Computed properties of CaAu3B (P-6m2)

CaAu3B was derived from CaPt3B (P-6m2) by replacing Pt by Au.

How was it computed?
r2SCAN: meta-GGA DFT (our DFT code), gave the structure
PBEsol: plane-wave DFT (our DFT code), relaxed for itself

Computing times, on virtual CPUs of a shared AMD EPYC server
Method | k-points | One run
r2SCAN (our DFT code) | 9×9×14 | 59 s on 1 CPU
r2SCAN (VASP) | 9×9×14 | not given
PBEsol (our DFT code) | 9×9×14 | 33 s on 1 CPU
OFR2 (VASP) | 9×9×14 | not given
r2SCAN+SOC (our DFT code) | 9×9×14 | 2.1 min on 1 CPU
HSE06 (our DFT code) | 7×7×11 | 57 s on 6 CPUs
One run is the wall time to compute the 5-atom cell from scratch, at fixed geometry with those k-points, plus any analysis of its bands, orbitals and charges, which differs between methods.

A machine-learned potential finds that this structure, once disturbed, distorts and gains at least 184 meV per atom. The plasma energy is the unscreened one, from the bands' slopes on the Fermi surface, which was sampled on a fine grid of its own, and not on the k-mesh. It is not the plasmon's energy, which is shifted by transitions between bands. Among metals that have been measured, Drude fits to optical data mostly come within 10% of such values for simple and noble metals. They are up to about 40% lower for transition metals and their compounds, and lower still for strongly correlated ones. The mean over directions is a root mean square, and can be far from the value in any one direction: here the values in the basal plane and along c differ by a factor of up to 1.5. Spin-orbit coupling can matter with Au: in tests on metals with 5d elements, it lowered the plasma energy by 5% typically and 17% at most. The product ρλ of resistivity and mean free path follows from the Fermi surface alone, which was sampled on a fine grid of its own, and not on the k-mesh. It assumes one mean free path λ for all electrons, and gives neither ρ nor λ by itself. The smaller it is, the less resistivity a thin film's or wire's surfaces add. As a guide to real films it is rough: among metals that have been measured, fits to resistivity against thickness match it for some, and are larger for most, at times tenfold. The mean over directions is a harmonic one, and can be far from the value in any one direction: here the values in the basal plane and along c differ by a factor of up to 2.0. Spin-orbit coupling can matter with Au: in tests on W and Pt, it raised ρλ by 10 to 25%.

Where are the atoms?
data_CaAu3B
_symmetry_space_group_name_H-M 'P-6m2'
_symmetry_Int_Tables_number 187
_cell_length_a 5.592
_cell_length_b 5.592
_cell_length_c 3.302
_cell_angle_alpha 90
_cell_angle_beta 90
_cell_angle_gamma 120
loop_
_atom_site_label
_atom_site_fract_x
_atom_site_fract_y
_atom_site_fract_z
B1 0 0 0
Ca1 0.6667 0.3333 0
Au1 0.1687 0.3373 0.5

What is known of its stability?
At 0 K, PBEsol finds no imaginary vibration at the zone centre, though the machine-learned potential MACE-MPA-0 finds it unstable, with imaginary vibration at the zone centre (down to 38i cm⁻¹).

What does the calculation predict?
Property | r2SCAN | PBEsol
Formation energy (eV/atom) | −0.087 | −0.099
Volume per atom (Å³) | 17.88 | 17.40
Drude plasma energy (mean over directions), in eV | 6.12 | 6.24
Resistivity times mean free path, ρλ (mean over directions), in 10⁻¹⁶ Ω m² | 12.0 | 11.2

It has no band gap in r2SCAN. It has none in HSE06 either.